Relaxed structures: NbB2

The amount of Al in NbB2 was varied, by putting it in place of one B atom in cells of 54, 24 and 12 atoms. In each cell the atoms and the lattice relaxed.

NbB2 (P6/mmm), relaxed in vdW-DF (SIESTA):
{"group": "P6/mmm", "cell": {"a": 3.128, "c": 3.378}, "sites": [["B", "2d", "1/3", "2/3", 0.5], ["Nb", "1a", 0, 0, 0]]}

Al substituting for B in NbB2 (P6/mmm), 2.78% Al, relaxed in r2SCAN (our DFT code):
{"group": "R3m", "cell": {"a": 9.392, "c": 19.978}, "sites": [["Al", "3a", 0, 0, 0.6949], ["B", "3a", 0, 0, 0.0277], ["B", "3a", 0, 0, 0.1955], ["B", "3a", 0, 0, 0.3615], ["B", "3a", 0, 0, 0.5287], ["B", "3a", 0, 0, 0.8594], ["B", "9b", 0.0877, 0.5439, 0.3605], ["B", "9b", 0.1107, 0.2214, 0.361], ["B", "9b", 0.1107, 0.2214, 0.1943], ["B", "9b", 0.1108, 0.2215, 0.5282], ["B", "9b", 0.1111, 0.2221, 0.0276], ["B", "9b", 0.1111, 0.2222, 0.8605], ["B", "18c", 0.0003, 0.3372, 0.6946], ["B", "18c", 0.0008, 0.3337, 0.8613], ["Nb", "9b", 0.2179, 0.4359, 0.4473], ["Nb", "9b", 0.2182, 0.4364, 0.2753], ["Nb", "9b", 0.2194, 0.1097, 0.9434], ["Nb", "9b", 0.2197, 0.1098, 0.1121], ["Nb", "9b", 0.222, 0.4441, 0.1114], ["Nb", "9b", 0.2221, 0.1111, 0.2773]]}

Al substituting for B in NbB2 (P6/mmm), 2.78% Al, relaxed in PBEsol (our DFT code):
{"group": "R3m", "cell": {"a": 9.37, "c": 19.797}, "sites": [["Al", "3a", 0, 0, 0.0283], ["B", "3a", 0, 0, 0.1925], ["B", "3a", 0, 0, 0.361], ["B", "3a", 0, 0, 0.5288], ["B", "3a", 0, 0, 0.6948], ["B", "3a", 0, 0, 0.8623], ["B", "9b", 0.0879, 0.5439, 0.6939], ["B", "9b", 0.1107, 0.2214, 0.6943], ["B", "9b", 0.1107, 0.2214, 0.5276], ["B", "9b", 0.1107, 0.2215, 0.8616], ["B", "9b", 0.111, 0.2221, 0.3609], ["B", "9b", 0.1111, 0.2222, 0.1938], ["B", "18c", 0.0008, 0.3338, 0.1946], ["B", "18c", 0.0036, 0.3333, 0.3612], ["Nb", "9b", 0.2177, 0.4355, 0.7805], ["Nb", "9b", 0.218, 0.4361, 0.6088], ["Nb", "9b", 0.2194, 0.1097, 0.2768], ["Nb", "9b", 0.2197, 0.1099, 0.4453], ["Nb", "9b", 0.2221, 0.111, 0.6108], ["Nb", "9b", 0.2221, 0.4443, 0.4446]]}

Al substituting for B in NbB2 (P6/mmm), 2.78% Al, relaxed in HSE06 (our DFT code):
{"group": "R3m", "cell": {"a": 9.371, "c": 19.809}, "sites": [["Al", "3a", 0, 0, 0.0283], ["B", "3a", 0, 0, 0.1927], ["B", "3a", 0, 0, 0.3611], ["B", "3a", 0, 0, 0.5289], ["B", "3a", 0, 0, 0.6949], ["B", "3a", 0, 0, 0.8622], ["B", "9b", 0.0882, 0.5441, 0.6938], ["B", "9b", 0.1107, 0.2214, 0.6943], ["B", "9b", 0.1107, 0.2214, 0.5276], ["B", "9b", 0.1108, 0.2216, 0.8615], ["B", "9b", 0.1111, 0.2222, 0.1938], ["B", "9b", 0.1111, 0.2222, 0.3609], ["B", "18c", 0.0002, 0.3371, 0.0279], ["B", "18c", 0.0009, 0.3337, 0.1947], ["Nb", "9b", 0.2179, 0.4358, 0.7806], ["Nb", "9b", 0.2182, 0.4364, 0.6085], ["Nb", "9b", 0.2195, 0.1097, 0.277], ["Nb", "9b", 0.2197, 0.1098, 0.4453], ["Nb", "9b", 0.222, 0.4441, 0.4447], ["Nb", "9b", 0.2221, 0.1111, 0.6107]]}

Al substituting for B in NbB2 (P6/mmm), 6.25% Al, relaxed in r2SCAN (our DFT code):
{"group": "P-6m2", "cell": {"a": 6.337, "c": 6.671}, "sites": [["Al", "1a", 0, 0, 0], ["B", "1b", 0, 0, 0.5], ["B", "1e", "2/3", "1/3", 0], ["B", "1f", "2/3", "1/3", 0.5], ["B", "3j", 0.0009, 0.5004, 0], ["B", "3j", 0.1818, 0.3637, 0], ["B", "3k", 0.0018, 0.5009, 0.5], ["B", "3k", 0.1659, 0.3318, 0.5], ["Nb", "2h", "1/3", "2/3", 0.2587], ["Nb", "6n", 0.345, 0.1725, 0.259]]}

Al substituting for B in NbB2 (P6/mmm), 6.25% Al, relaxed in PBEsol (our DFT code):
{"group": "P-6m2", "cell": {"a": 6.32, "c": 6.608}, "sites": [["Al", "1a", 0, 0, 0], ["B", "1b", 0, 0, 0.5], ["B", "1e", "2/3", "1/3", 0], ["B", "1f", "2/3", "1/3", 0.5], ["B", "3j", 0.1818, 0.3637, 0], ["B", "3j", 0.5, 0.0001, 0], ["B", "3k", 0.0018, 0.5009, 0.5], ["B", "3k", 0.1659, 0.3319, 0.5], ["Nb", "2h", "1/3", "2/3", 0.2579], ["Nb", "6n", 0.3453, 0.1727, 0.2586]]}

Al substituting for B in NbB2 (P6/mmm), 6.25% Al, relaxed in HSE06 (our DFT code):
{"group": "P-6m2", "cell": {"a": 6.318, "c": 6.62}, "sites": [["Al", "1a", 0, 0, 0], ["B", "1b", 0, 0, 0.5], ["B", "1e", "2/3", "1/3", 0], ["B", "1f", "2/3", "1/3", 0.5], ["B", "3j", 0.0006, 0.5003, 0], ["B", "3j", 0.1816, 0.3631, 0], ["B", "3k", 0.0018, 0.5009, 0.5], ["B", "3k", 0.1659, 0.3319, 0.5], ["Nb", "2h", "1/3", "2/3", 0.258], ["Nb", "6n", 0.3454, 0.1727, 0.2587]]}

Al substituting for B in NbB2 (P6/mmm), 12.5% Al, relaxed in r2SCAN (our DFT code):
12
Lattice="-1.6178 2.8022 3.3447 1.6178 -2.8021 3.3447 6.4689 -0.0014 0" pbc="T T T"
B 1.626 -0.929 1.672
B 4.844 -0.943 1.672
B 1.762 0.844 1.672
B 4.733 0.865 1.672
Nb 6.382 -0.052 3.345
Nb 3.303 0.039 3.316
Nb 4.764 2.751 3.345
Nb 4.92 -2.763 3.373
Al 1.642 -0.92 5.017
B 4.841 -0.938 5.017
B 4.854 0.934 5.017
B 1.611 1.104 5.017

Al substituting for B in NbB2 (P6/mmm), 12.5% Al, relaxed in PBEsol (our DFT code):
12
Lattice="-1.6126 2.7931 3.3132 1.6126 -2.7931 3.3132 6.4534 0.0018 0" pbc="T T T"
B 1.618 -0.928 1.657
B 4.834 -0.938 1.657
B 1.758 0.842 1.657
B 4.723 0.865 1.657
Nb 4.908 -2.753 3.34
Nb 3.295 0.04 3.287
Nb 6.367 -0.048 3.313
Nb 4.754 2.745 3.313
Al 1.638 -0.917 4.97
B 4.83 -0.931 4.97
B 4.841 0.933 4.97
B 1.609 1.102 4.97

Al substituting for B in NbB2 (P6/mmm), 12.5% Al, relaxed in LDA (GPAW):
12
Lattice="-1.5991 2.7697 3.2872 1.5991 -2.7697 3.2872 6.4004 0.0023 0" pbc="T T T"
B 1.604 -0.92 1.644
B 4.794 -0.929 1.644
B 1.745 0.835 1.644
B 4.683 0.857 1.644
Nb 4.867 -2.73 3.313
Nb 3.268 0.04 3.262
Nb 6.314 -0.047 3.287
Nb 4.715 2.722 3.287
Al 1.624 -0.909 4.931
B 4.791 -0.923 4.931
B 4.802 0.926 4.931
B 1.596 1.094 4.931

Al substituting for B in NbB2 (P6/mmm), 12.5% Al, relaxed in HSE06 (our DFT code):
12
Lattice="-1.6129 2.7936 3.3193 1.6129 -2.7936 3.3193 6.451 -0.0003 0" pbc="T T T"
B 1.619 -0.928 1.66
B 4.832 -0.94 1.66
B 1.756 0.843 1.66
B 4.723 0.864 1.66
Nb 6.363 -0.051 3.319
Nb 3.294 0.039 3.288
Nb 4.75 2.742 3.319
Nb 4.907 -2.754 3.35
Al 1.637 -0.917 4.979
B 4.828 -0.932 4.979
B 4.84 0.932 4.979
B 1.608 1.099 4.979

Al substituting for B in NbB2 (P6/mmm), 12.5% Al, relaxed in vdW-DF (SIESTA):
12
Lattice="-1.632 2.8267 3.4042 1.632 -2.8267 3.4042 6.5315 0.0021 0" pbc="T T T"
B 1.643 -0.936 1.702
B 4.889 -0.948 1.702
B 1.781 0.852 1.702
B 4.781 0.876 1.702
Nb 4.97 -2.784 3.436
Nb 6.437 -0.052 3.404
Nb 3.338 0.043 3.372
Nb 4.805 2.774 3.404
Al 1.659 -0.926 5.106
B 4.888 -0.945 5.106
B 4.901 0.945 5.106
B 1.628 1.117 5.106
